Relaxed structures: V3Co2NiSi3

One point defect at a time was put into V3Co2NiSi3: Si vacancy (next to 4 Co); Si vacancy (next to 1 Co and 3 Ni). The perfect cell has 36 atoms. Its lattice was held, and the atoms relaxed.

A neutral Si vacancy (next to 4 Co) in V3Co2NiSi3 (P3m1), 36-atom cell, spin-polarized, relaxed in PBE:
{"group": "P3m1", "cell": {"a": 7.652, "c": 9.641}, "sites": [["Co", "1a", 0, 0, 0.5917], ["Co", "1b", "1/3", "2/3", 0.3353], ["Co", "3d", 0.0032, 0.5016, 0.6712], ["Co", "3d", 0.3325, 0.1662, 0.3383], ["Ni", "1c", "2/3", "1/3", 0.0177], ["Ni", "3d", 0.1675, 0.335, 0.0026], ["Si", "1b", "1/3", "2/3", 0.0905], ["Si", "1b", "1/3", "2/3", 0.5902], ["Si", "3d", 0.0058, 0.5029, 0.422], ["Si", "3d", 0.3284, 0.1642, 0.0921], ["Si", "3d", 0.3503, 0.1752, 0.5776], ["V", "1a", 0, 0, 0.9065], ["V", "1c", "2/3", "1/3", 0.262], ["V", "1c", "2/3", "1/3", 0.7489], ["V", "3d", 0.1553, 0.3106, 0.728], ["V", "3d", 0.1668, 0.3336, 0.2574], ["V", "3d", 0.5021, 0.0042, 0.9247]]}

A neutral Si vacancy (next to 1 Co and 3 Ni) in V3Co2NiSi3 (P3m1), 36-atom cell, spin-polarized, relaxed in PBE:
{"group": "P3m1", "cell": {"a": 7.652, "c": 9.641}, "sites": [["Co", "1a", 0, 0, 0.3412], ["Co", "1c", "2/3", "1/3", 0.6598], ["Co", "3d", 0.0009, 0.5005, 0.3327], ["Co", "3d", 0.1668, 0.3335, 0.6647], ["Ni", "1b", "1/3", "2/3", 0.0055], ["Ni", "3d", 0.3357, 0.1679, 0.9989], ["Si", "1a", 0, 0, 0.5822], ["Si", "1c", "2/3", "1/3", 0.4102], ["Si", "3d", 0.0001, 0.5001, 0.0905], ["Si", "3d", 0.0004, 0.5002, 0.5778], ["Si", "3d", 0.167, 0.334, 0.4155], ["V", "1b", "1/3", "2/3", 0.2543], ["V", "1b", "1/3", "2/3", 0.7384], ["V", "1c", "2/3", "1/3", 0.9252], ["V", "3d", 0.1653, 0.3306, 0.9284], ["V", "3d", 0.3261, 0.163, 0.2531], ["V", "3d", 0.3344, 0.1672, 0.7363]]}
